Relaxed structures: Ga4Al2N4SbP

In Ga4Al2N4SbP, a fraction x of the Al atoms was replaced by In. Every composition used one cell of 12 atoms with 2 of these sites, and the atoms and the lattice relaxed.

Ga4AlInN4SbP (Cm), relaxed in PBEsol (our DFT code):
{"group": "Cm", "cell": {"a": 5.996, "b": 11.069, "c": 5.998, "beta": 114.5}, "sites": [["Al", "2a", 0.0516, 0.5, 0.4084], ["Ga", "4b", 0.4786, 0.2006, 0.0207], ["Ga", "4b", 0.4801, 0.3065, 0.5158], ["In", "2a", 0.0899, 0, 0.971], ["N", "4b", 0.1161, 0.3228, 0.3786], ["N", "4b", 0.1233, 0.1887, 0.8744], ["P", "2a", 0.1173, 0, 0.4201], ["Sb", "2a", 0.0951, 0.5, 0.8717]]}

Ga4AlInN4SbP (Cm), relaxed in SOGGA (VASP):
{"group": "Cm", "cell": {"a": 5.966, "b": 11.081, "c": 5.958, "beta": 114.5}, "sites": [["Al", "2a", 0.4392, 0, 0.5938], ["Ga", "4b", 0.0197, 0.1936, 0.4842], ["Ga", "4b", 0.0223, 0.2986, 0.9789], ["In", "2a", 0.4113, 0.5, 0.0293], ["N", "4b", 0.3775, 0.3118, 0.1249], ["N", "4b", 0.3834, 0.1782, 0.6207], ["P", "2a", 0.3849, 0.5, 0.58], ["Sb", "2a", 0.4089, 0, 0.1295]]}

Ga4AlInN4SbP (Cm), relaxed in r2SCAN+SOC (our DFT code):
{"group": "Cm", "cell": {"a": 6.021, "b": 11.024, "c": 6.034, "beta": 114.4}, "sites": [["Al", "2a", 0.0405, 0.5, 0.4098], ["Ga", "4b", 0.4791, 0.3063, 0.5164], ["Ga", "4b", 0.4796, 0.1992, 0.0197], ["In", "2a", 0.0954, 0, 0.9749], ["N", "4b", 0.1151, 0.3237, 0.3773], ["N", "4b", 0.1243, 0.1893, 0.8735], ["P", "2a", 0.1156, 0, 0.4197], ["Sb", "2a", 0.1025, 0.5, 0.8718]]}

Ga4AlInN4SbP (Cm), relaxed in HSE06 (our DFT code):
{"group": "Cm", "cell": {"a": 6.004, "b": 11.073, "c": 6.003, "beta": 114.44}, "sites": [["Al", "2a", 0.4471, 0, 0.5902], ["Ga", "4b", 0.0201, 0.1941, 0.4834], ["Ga", "4b", 0.0219, 0.2995, 0.9796], ["In", "2a", 0.4103, 0.5, 0.0288], ["N", "4b", 0.3766, 0.3115, 0.1252], ["N", "4b", 0.3837, 0.1774, 0.6221], ["P", "2a", 0.3831, 0.5, 0.5815], ["Sb", "2a", 0.4047, 0, 0.129]]}

Ga4In2N4SbP (Cm), unstable to distortion according to a learned potential, relaxed in PBEsol (our DFT code):
{"group": "Cm", "cell": {"a": 6.05, "b": 11.671, "c": 5.987, "beta": 115.38}, "sites": [["Ga", "4b", 0.014, 0.1954, 0.4828], ["Ga", "4b", 0.0243, 0.2927, 0.9824], ["In", "2a", 0.4048, 0, 0.5965], ["In", "2a", 0.4205, 0.5, 0.0176], ["N", "4b", 0.3684, 0.1999, 0.6266], ["N", "4b", 0.3781, 0.3147, 0.1229], ["P", "2a", 0.4189, 0.5, 0.5738], ["Sb", "2a", 0.4362, 0, 0.1326]]}

Ga4In2N4SbP (Cm), unstable to distortion according to a learned potential, relaxed in SOGGA (VASP):
{"group": "Cm", "cell": {"a": 6.028, "b": 11.628, "c": 5.967, "beta": 115.41}, "sites": [["Ga", "4b", 0.014, 0.1952, 0.4828], ["Ga", "4b", 0.0246, 0.2923, 0.982], ["In", "2a", 0.4054, 0, 0.5959], ["In", "2a", 0.4198, 0.5, 0.0201], ["N", "4b", 0.3687, 0.1997, 0.6262], ["N", "4b", 0.3785, 0.3147, 0.1231], ["P", "2a", 0.4179, 0.5, 0.5751], ["Sb", "2a", 0.4352, 0, 0.1308]]}

Ga4In2N4SbP (Cm), unstable to distortion according to a learned potential, relaxed in HSE06 (our DFT code):
{"group": "Cm", "cell": {"a": 6.069, "b": 11.693, "c": 5.99, "beta": 115.35}, "sites": [["Ga", "4b", 0.0148, 0.197, 0.482], ["Ga", "4b", 0.0254, 0.2921, 0.982], ["In", "2a", 0.3989, 0, 0.5982], ["In", "2a", 0.4197, 0.5, 0.0139], ["N", "4b", 0.3674, 0.201, 0.6272], ["N", "4b", 0.3784, 0.3149, 0.1224], ["P", "2a", 0.4217, 0.5, 0.574], ["Sb", "2a", 0.4377, 0, 0.1369]]}
